Monoclinic Cs2TlVO4 from first principles

The starting structure is that of Cs2NaVO4 (P21/m), with Na replaced by Tl.

VASP relaxed the atoms and the lattice in PBE+U, with PBE PAW potentials (O, V_pv, Cs_sv, Tl_d), a 520 eV cutoff, Gaussian smearing of 0.05 eV, U = 3.25 eV on V d and 3×4×3 k-points along the computed cell's own vectors. r2SCAN was run once at that geometry, with no U, from the same starting spins. The spins are collinear and spin–orbit coupling is left out, so no moment has an orbital part. An atom's moment is the part within a sphere round it, so the atoms' moments needn't add up to the cell's.

Computing times, on virtual CPUs of a shared Intel Xeon server
Method | k-points | Work | Runs | Total CPU time
PBE+U (VASP) | 3×4×3 | 1 cell of 16 atoms, relaxed | 5 | 63 min
r2SCAN (VASP) | 3×4×3 | 1 cell of 16 atoms, fixed geometry | 1 | 42 min
A total includes any relaxation, mostly from another method's geometry, and further runs for band edges, spin states, other properties or references, whose cells and meshes can differ.

The atoms moved far, or the cell changed much in shape, as it relaxed. So its bonds may not be those of the starting structure. The PBE+U formation energy is against the pure elements, each relaxed by the same method but with no U on V. It includes the fitted corrections of Wang et al. (2021) that the Materials Project uses: −0.687 eV for each O and −1.700 eV for each V. In a test on known compounds, such values lay typically 0.05 eV per atom from measured enthalpies, and over 0.18 in one case of ten. It doesn't show whether the crystal is stable against other compounds.

Net spin moment of the 16-atom cell: PBE+U gives 0.00 μB, r2SCAN gives 0.00 μB
Formation energy: PBE+U gives −2.105 eV/atom
Volume: PBE+U gives 24.22 Å³ per atom

In PBE+U the state given has no atom with a moment of 0.1 μB or more, and a gap at the computed k-points. Its spins started with sizes of 3 μB on V. The crystal was first relaxed from a start with parallel spins, and one other pattern of signs was then tried at that geometry. That ended with much the same moments as the first. An order that wasn't tried may lie lower. The relaxation kept the symmetry of the atoms and their starting spins. Any distortions of under 0.02 Å were then averaged out.

The crystal is monoclinic, P21/m (No. 11), with a = 7.802 Å, b = 6.321 Å, c = 8.361 Å, β = 109.9°. These and the sites are of the conventional cell, and the computed one has 16 atoms.

Element | Site | Position | Spin moment in PBE+U (μB) | Spin moment in r2SCAN (μB)
O | 4f | 0.2503, 0.0200, 0.7455 | 0.00 | 0.00
O | 2e | 0.4138, 3/4, 0.1670 | 0.00 | 0.00
O | 2e | 0.3391, 1/4, 0.4920 | 0.00 | 0.00
V | 2e | 0.3553, 1/4, 0.7018 | 0.00 | 0.00
Cs | 2e | 0.1896, 3/4, 0.4159 | 0.00 | 0.00
Cs | 2e | 0.3851, 1/4, 0.1462 | 0.00 | 0.00
Tl | 2e | 0.8648, 1/4, 0.1106 | 0.00 | 0.00